Relaxed structures: Au5Al

Biaxial strain was applied to Au5Al in the (001) plane. Positive strain is tensile. The atoms and the rest of the lattice relaxed, so that the only stress is the imposed one.

Au5Al (P4/mmm), relaxed in r2SCAN (our DFT code):
{"group": "P4/mmm", "cell": {"a": 3.484, "c": 8.487}, "sites": [["Al", "1d", 0.5, 0.5, 0.5], ["Au", "1a", 0, 0, 0], ["Au", "2g", 0, 0, 0.3419], ["Au", "2h", 0.5, 0.5, 0.1741]]}

Au5Al (P4/mmm), relaxed in optB88-vdW (VASP):
{"group": "P4/mmm", "cell": {"a": 3.527, "c": 8.53}, "sites": [["Al", "1d", 0.5, 0.5, 0.5], ["Au", "1a", 0, 0, 0], ["Au", "2g", 0, 0, 0.3418], ["Au", "2h", 0.5, 0.5, 0.1742]]}

Au5Al (P4/mmm), relaxed in MS0 (VASP):
{"group": "P4/mmm", "cell": {"a": 3.45, "c": 8.336}, "sites": [["Al", "1d", 0.5, 0.5, 0.5], ["Au", "1a", 0, 0, 0], ["Au", "2g", 0, 0, 0.3401], ["Au", "2h", 0.5, 0.5, 0.1734]]}

Au5Al (P4/mmm), relaxed in HSE06 (our DFT code) (doubtful: it relaxed to a cell whose proportions differ from the given one's by over 8%):
{"group": "P4/mmm", "cell": {"a": 3.353, "c": 9.103}, "sites": [["Al", "1d", 0.5, 0.5, 0.5], ["Au", "1a", 0, 0, 0], ["Au", "2g", 0, 0, 0.3487], ["Au", "2h", 0.5, 0.5, 0.1727]]}

Au5Al (P4/mmm), -0.8% biaxial strain in the (001) plane, relaxed in r2SCAN (our DFT code):
{"group": "P4/mmm", "cell": {"a": 3.456, "c": 8.566}, "sites": [["Al", "1d", 0.5, 0.5, 0.5], ["Au", "1a", 0, 0, 0], ["Au", "2g", 0, 0, 0.3428], ["Au", "2h", 0.5, 0.5, 0.1738]]}

Au5Al (P4/mmm), -0.8% biaxial strain in the (001) plane, relaxed in PBEsol (our DFT code):
{"group": "P4/mmm", "cell": {"a": 3.419, "c": 8.531}, "sites": [["Al", "1d", 0.5, 0.5, 0.5], ["Au", "1a", 0, 0, 0], ["Au", "2g", 0, 0, 0.3421], ["Au", "2h", 0.5, 0.5, 0.1725]]}

Au5Al (P4/mmm), -0.8% biaxial strain in the (001) plane, relaxed in MS0 (VASP):
{"group": "P4/mmm", "cell": {"a": 3.423, "c": 8.409}, "sites": [["Al", "1d", 0.5, 0.5, 0.5], ["Au", "1a", 0, 0, 0], ["Au", "2g", 0, 0, 0.341], ["Au", "2h", 0.5, 0.5, 0.1731]]}

Au5Al (P4/mmm), -0.8% biaxial strain in the (001) plane, relaxed in HSE06 (our DFT code) (doubtful: it relaxed to a cell whose proportions differ from the given one's by over 8%):
{"group": "P4/mmm", "cell": {"a": 3.326, "c": 9.235}, "sites": [["Al", "1d", 0.5, 0.5, 0.5], ["Au", "1a", 0, 0, 0], ["Au", "2g", 0, 0, 0.35], ["Au", "2h", 0.5, 0.5, 0.1727]]}

Au5Al (P4/mmm), +0.8% biaxial strain in the (001) plane, relaxed in r2SCAN (our DFT code):
{"group": "P4/mmm", "cell": {"a": 3.512, "c": 8.415}, "sites": [["Al", "1d", 0.5, 0.5, 0.5], ["Au", "1a", 0, 0, 0], ["Au", "2g", 0, 0, 0.341], ["Au", "2h", 0.5, 0.5, 0.1744]]}

Au5Al (P4/mmm), +0.8% biaxial strain in the (001) plane, relaxed in PBEsol (our DFT code):
{"group": "P4/mmm", "cell": {"a": 3.475, "c": 8.381}, "sites": [["Al", "1d", 0.5, 0.5, 0.5], ["Au", "1a", 0, 0, 0], ["Au", "2g", 0, 0, 0.3402], ["Au", "2h", 0.5, 0.5, 0.1732]]}

Au5Al (P4/mmm), +0.8% biaxial strain in the (001) plane, relaxed in MS0 (VASP):
{"group": "P4/mmm", "cell": {"a": 3.478, "c": 8.251}, "sites": [["Al", "1d", 0.5, 0.5, 0.5], ["Au", "1a", 0, 0, 0], ["Au", "2g", 0, 0, 0.3392], ["Au", "2h", 0.5, 0.5, 0.1738]]}

Au5Al (P4/mmm), +0.8% biaxial strain in the (001) plane, relaxed in HSE06 (our DFT code) (doubtful: it relaxed to a cell whose proportions differ from the given one's by over 8%):
{"group": "P4/mmm", "cell": {"a": 3.38, "c": 8.998}, "sites": [["Al", "1d", 0.5, 0.5, 0.5], ["Au", "1a", 0, 0, 0], ["Au", "2g", 0, 0, 0.3476], ["Au", "2h", 0.5, 0.5, 0.1729]]}

Au5Al (P4/mmm), +1.6% biaxial strain in the (001) plane, relaxed in r2SCAN (our DFT code):
{"group": "P4/mmm", "cell": {"a": 3.54, "c": 8.348}, "sites": [["Al", "1d", 0.5, 0.5, 0.5], ["Au", "1a", 0, 0, 0], ["Au", "2g", 0, 0, 0.3402], ["Au", "2h", 0.5, 0.5, 0.1749]]}

Au5Al (P4/mmm), +1.6% biaxial strain in the (001) plane, relaxed in PBEsol (our DFT code):
{"group": "P4/mmm", "cell": {"a": 3.502, "c": 8.307}, "sites": [["Al", "1d", 0.5, 0.5, 0.5], ["Au", "1a", 0, 0, 0], ["Au", "2g", 0, 0, 0.3394], ["Au", "2h", 0.5, 0.5, 0.1736]]}

Au5Al (P4/mmm), +1.6% biaxial strain in the (001) plane, relaxed in optB88-vdW (VASP):
{"group": "P4/mmm", "cell": {"a": 3.584, "c": 8.379}, "sites": [["Al", "1d", 0.5, 0.5, 0.5], ["Au", "1a", 0, 0, 0], ["Au", "2g", 0, 0, 0.34], ["Au", "2h", 0.5, 0.5, 0.1753]]}

Au5Al (P4/mmm), +1.6% biaxial strain in the (001) plane, relaxed in MS0 (VASP):
{"group": "P4/mmm", "cell": {"a": 3.505, "c": 8.171}, "sites": [["Al", "1d", 0.5, 0.5, 0.5], ["Au", "1a", 0, 0, 0], ["Au", "2g", 0, 0, 0.3384], ["Au", "2h", 0.5, 0.5, 0.1742]]}

Au5Al (P4/mmm), +1.6% biaxial strain in the (001) plane, relaxed in HSE06 (our DFT code) (doubtful: it relaxed to a cell whose proportions differ from the given one's by over 8%):
{"group": "P4/mmm", "cell": {"a": 3.407, "c": 8.9}, "sites": [["Al", "1d", 0.5, 0.5, 0.5], ["Au", "1a", 0, 0, 0], ["Au", "2g", 0, 0, 0.3465], ["Au", "2h", 0.5, 0.5, 0.1731]]}

Au5Al (P4/mmm), +1.6% biaxial strain in the (001) plane, other dimensions held, relaxed in r2SCAN (our DFT code):
{"group": "P4/mmm", "cell": {"a": 3.54, "c": 8.487}, "sites": [["Al", "1d", 0.5, 0.5, 0.5], ["Au", "1a", 0, 0, 0], ["Au", "2g", 0, 0, 0.3413], ["Au", "2h", 0.5, 0.5, 0.1747]]}

Au5Al (P4/mmm), +1.6% biaxial strain in the (001) plane, other dimensions held, relaxed in PBEsol (our DFT code):
{"group": "P4/mmm", "cell": {"a": 3.502, "c": 8.451}, "sites": [["Al", "1d", 0.5, 0.5, 0.5], ["Au", "1a", 0, 0, 0], ["Au", "2g", 0, 0, 0.3404], ["Au", "2h", 0.5, 0.5, 0.1733]]}

Au5Al (P4/mmm), +1.6% biaxial strain in the (001) plane, other dimensions held, relaxed in MS0 (VASP):
{"group": "P4/mmm", "cell": {"a": 3.505, "c": 8.335}, "sites": [["Al", "1d", 0.5, 0.5, 0.5], ["Au", "1a", 0, 0, 0], ["Au", "2g", 0, 0, 0.3394], ["Au", "2h", 0.5, 0.5, 0.1741]]}

Au5Al (P4/mmm), +1.6% biaxial strain in the (001) plane, other dimensions held, relaxed in HSE06 (our DFT code) (doubtful: it relaxed to a cell whose proportions differ from the given one's by over 8%):
{"group": "P4/mmm", "cell": {"a": 3.407, "c": 9.108}, "sites": [["Al", "1d", 0.5, 0.5, 0.5], ["Au", "1a", 0, 0, 0], ["Au", "2g", 0, 0, 0.3482], ["Au", "2h", 0.5, 0.5, 0.1731]]}
